Relaxed structures: In3AlSb3As

The amount of Cd in In3AlSb3As was varied, by putting it in place of one In atom (site 2 of 2) in cells of 48, 32 and 16 atoms. In each cell the atoms and the lattice relaxed.

Cd substituting for In (site 2 of 2) in In3AlSb3As (Pmmm), 5.56% Cd, relaxed in PBE (VASP):
{"group": "Cmmm", "cell": {"a": 11.769, "b": 17.838, "c": 12.111}, "sites": [["Al", "4i", 0, 0.2504, 0], ["Al", "8n", 0, 0.2503, 0.3341], ["As", "4g", 0.2396, 0, 0], ["As", "8o", 0.2495, 0, 0.3329], ["Cd", "2a", 0, 0, 0], ["In", "2b", 0, 0.5, 0], ["In", "4k", 0, 0, 0.3306], ["In", "4l", 0, 0.5, 0.3325], ["In", "8q", 0.2497, 0.112, 0.5], ["In", "16r", 0.2498, 0.1125, 0.166], ["Sb", "4e", 0.25, 0.25, 0], ["Sb", "4j", 0, 0.1372, 0.5], ["Sb", "4j", 0, 0.3634, 0.5], ["Sb", "8m", 0.25, 0.25, 0.3348], ["Sb", "8n", 0, 0.1394, 0.1682], ["Sb", "8n", 0, 0.3629, 0.1668]]}

Cd substituting for In (site 2 of 2) in In3AlSb3As (Pmmm), 8.33% Cd, relaxed in PBE (VASP):
{"group": "Fmmm", "cell": {"a": 11.817, "b": 16.204, "c": 17.707}, "sites": [["Al", "8c", 0, 0.25, 0.25], ["Al", "8i", 0, 0, 0.2491], ["As", "8e", 0.25, 0.25, 0], ["As", "8g", 0.2367, 0, 0.5], ["Cd", "4b", 0, 0, 0.5], ["In", "4a", 0, 0, 0], ["In", "8h", 0, 0.2481, 0.5], ["In", "32p", 0.2498, 0.1246, 0.1124], ["Sb", "8d", 0.25, 0, 0.25], ["Sb", "8f", 0.25, 0.25, 0.25], ["Sb", "16m", 0, 0.1251, 0.1368], ["Sb", "16m", 0, 0.1253, 0.361]]}

Cd substituting for In (site 2 of 2) in In3AlSb3As (Pmmm), 16.7% Cd, relaxed in PBE (VASP):
{"group": "Fmmm", "cell": {"a": 8.098, "b": 11.798, "c": 17.673}, "sites": [["Al", "8i", 0, 0, 0.2499], ["As", "8h", 0, 0.2407, 0], ["Cd", "4a", 0, 0, 0], ["In", "4b", 0, 0, 0.5], ["In", "16j", 0.25, 0.25, 0.1122], ["Sb", "8c", 0, 0.25, 0.25], ["Sb", "16n", 0.2485, 0, 0.362]]}
